Computed properties of Ag3NbSeTe3 (Ima2)

This crystal was built from Cu3NbSeTe3 (R3m) by replacing Cu by Ag, then rearranging the Se and Te atoms into a pattern of space group Cm.

Method
We optimised the atoms and lattice with plane-wave HSE06 in VASP, keeping the symmetry. For comparison we relaxed it with r2SCAN (VASP) and the machine-learned potential MACE-MPA-0.

Computing times, on virtual CPUs of a shared Intel Xeon server
Method | k-points | One run
HSE06 (VASP) | 2×2×2 | 10 min on 16 CPUs
r2SCAN (VASP) | 3×3×3 | 7.8 min on 2 CPUs
mBJ (VASP) | 3×3×3 | 38 min on 2 CPUs
DD-RSH-CAM (VASP) | 2×2×2 | 9.8 min on 16 CPUs
MACE-MPA-0 | n/a | under 1 s on 1 CPU
One run is the wall time to compute the 16-atom cell from scratch, at fixed geometry with those k-points, plus any analysis of its bands, orbitals and charges, which differs between methods. One run of DD-RSH-CAM (VASP) leaves out the run for its permittivity. Semilocal runs correct the energies, forces and stresses of HSE06 (VASP) for a coarse k-mesh, and a single run's time leaves them out.

Spin-orbit coupling is left out of the properties listed below, though the crystal holds Te. The HSE06 k-mesh is coarse, which can put its gap about 0.05 eV off.

Structure
The crystal is orthorhombic (Ima2). Its primitive cell in POSCAR format:
Ag3NbSeTe3
1.0
-4.6117 7.8332 -0.0557
4.4779 7.7559 0
-0.0033 -5.1687 -7.4775
Ag Se Te Nb
6 2 6 2
Direct
0.1675 0.6667 0.5008
0.6598 0.1667 0.9932
0.6636 0.6667 0.497
0.1666 0.1637 0.9941
0.6636 0.1667 0.497
0.1666 0.6637 0.9941
0.5198 0.5261 0.572
0.5886 0.0261 0.6409
0.0287 0.0377 0.104
0.0566 0.5377 0.1319
0.5339 0.5416 0.1274
0.0332 0.0416 0.6267
0.5339 0.0518 0.1274
0.0332 0.5518 0.6267
0.9133 0.9169 0.7471
0.4136 0.4169 0.2473

Properties
Property | Method and value
Band gap (eV) | HSE06 gives 1.78, r2SCAN gives 1.23
Formation energy (eV/atom) | HSE06 gives −0.414, r2SCAN gives −0.363, MACE-MPA-0 gives −0.335
Volume per atom (Å³) | HSE06 gives 33.19, r2SCAN gives 32.17, MACE-MPA-0 gives 33.13
Bulk modulus (GPa) | MACE-MPA-0 gives 20

In HSE06 the gap is indirect; the valence edge is mainly Te p and Ag d; the conduction edge is mainly Nb d.

Stability
At 0 K, MACE-MPA-0 finds no imaginary vibration at the zone centre. In HSE06 another ordering, of space group R3m, lies 3 meV/atom lower.